Zr2TiVC4 (Pmmm)

The starting structure is that of ZrTiN2 (P4/mmm), with N replaced by C and half of the Ti replaced by V in one ordered arrangement.

Method
We optimised the atoms and lattice with plane-wave PBE in VASP, keeping the symmetry. For comparison we relaxed it with the machine-learned potential SevenNet-l3i5.

Computing times, on virtual CPUs of a shared server
Method | k-points | One run
PBE (VASP) | 11×8×6 | 4.3 min on 2 CPUs
SevenNet-l3i5 | n/a | under 1 s on 1 CPU
One run is the wall time to compute the 8-atom cell from scratch, at fixed geometry with those k-points, plus any analysis of its bands, orbitals and charges, which differs between methods.

The density of states is a broadened average over interpolated bands, and can be 20% or more from the value at the Fermi level itself. The formation energy's elemental references include diamond-cubic C. The k-mesh alone can make changes of about 3% in the density of states, so its trend here is hardly resolved.

Structure
The crystal is orthorhombic (Pmmm). Its primitive cell in extended XYZ format, in Å:
8
Lattice="3.1932 0 0 0 0 -4.4789 0 6.3927 0" pbc="T T T"
C 0 4.75 -2.239
C 1.597 0 0
C 0 1.642 -2.239
C 1.597 3.196 0
Ti 1.597 0 -2.239
V 1.597 3.196 -2.239
Zr 0 4.784 0
Zr 0 1.608 0

Properties
Property | Method and value
Formation energy (eV/atom) | PBE gives −0.661, SevenNet-l3i5 gives −0.588
Volume per atom (Å³) | PBE gives 11.43, SevenNet-l3i5 gives 11.53
Bulk modulus (GPa) | SevenNet-l3i5 gives 231
Density of states at E_F (states/eV per atom) | PBE gives 0.32

It has no band gap in PBE.

Stability
At 0 K, SevenNet-l3i5 finds it unstable, with imaginary vibration at the zone centre (down to 27i cm⁻¹).